Relaxed structures: Mn3NiN

In Mn3NiN, every Ni atom was replaced by Ga or Pd. Each began in the structure of Mn3NiN, and the atoms and the lattice relaxed within its symmetry.

Mn3NiN (Pm-3m), unstable to distortion according to a learned potential, relaxed in LDA (VASP):
{"group": "Pm-3m", "cell": {"a": 3.627}, "sites": [["Mn", "3c", 0, 0.5, 0.5], ["N", "1b", 0.5, 0.5, 0.5], ["Ni", "1a", 0, 0, 0]]}

Mn3GaN (Pm-3m), spin-polarized, relaxed in LDA (VASP):
{"group": "Pm-3m", "cell": {"a": 3.693}, "sites": [["Ga", "1a", 0, 0, 0], ["Mn", "3c", 0, 0.5, 0.5], ["N", "1b", 0.5, 0.5, 0.5]]}

Mn3PdN (Pm-3m), held on the lattice of Mn3NiN, spin-polarized, relaxed in LDA (VASP):
{"group": "Pm-3m", "cell": {"a": 3.627}, "sites": [["Mn", "3c", 0, 0.5, 0.5], ["N", "1b", 0.5, 0.5, 0.5], ["Pd", "1a", 0, 0, 0]]}
